Relaxed structures: HfO2

In HfO2, every Hf atom was replaced by Ti, Zr or Sn. Each began in the structure of HfO2, and the atoms and the lattice relaxed within its symmetry.

TiO2 (I41/amd), held on the lattice of HfO2, relaxed in PBEsol (GPAW):
{"group": "I4_1/amd", "origin": 2, "cell": {"a": 3.998, "c": 10.509}, "sites": [["O", "8e", 0, 0.25, 0.1783], ["Ti", "4b", 0, 0.25, 0.375]]}
